Trigonal MoNiSi4 from first principles

This crystal was built from RuNiSi4 (R-3m; itself made from CoSi2 by substitution) by replacing Ru by Mo.

We optimised the atoms and lattice with plane-wave PBEsol, keeping the symmetry. For comparison we relaxed it with the machine-learned potential MACE-MPA-0.

Computing times, on virtual CPUs of a shared Intel Xeon (Granite Rapids) server
Method | k-points | One run
PBEsol | 11×11×11 | 52 s on 1 CPU
MACE-MPA-0 | n/a | under 1 s on 1 CPU
One run is the wall time to compute the 6-atom cell from scratch, at fixed geometry with those k-points, plus any analysis of its bands, orbitals and charges, which differs between methods.

A machine-learned potential finds that this structure, once disturbed, distorts and gains at least 55 meV per atom. The density of states is a broadened average over interpolated bands, and can be 20% or more from the value at the Fermi level itself. The orbitals' densities at the program's own Fermi level add up to more than the PBEsol density of states. Two such values in three are over 10% too low, and some by half. The properties listed below are for a state with no moment on Ni.

{"space_group": "R-3m (No. 166, hexagonal axes)", "abc_angstrom": [3.692, 3.692, 21.673], "angles": [90, 90, 120], "sites": [["Si", "6c", 0, 0, 0.1236], ["Si", "6c", 0, 0, 0.3948], ["Ni", "3b", 0, 0, 0.5], ["Mo", "3a", 0, 0, 0]]}

Property | PBEsol | MACE-MPA-0
Formation energy (eV/atom) | −0.238 | −0.175
Volume per atom (Å³) | 14.22 | 14.18
Bulk modulus (GPa) | n/a | 153
Density of states at E_F (states/eV per atom) | 0.25 | n/a

It has no band gap in PBEsol.

At 0 K, MACE-MPA-0 finds it unstable, with imaginary vibration in a supercell of 24 atoms (down to 50i cm⁻¹).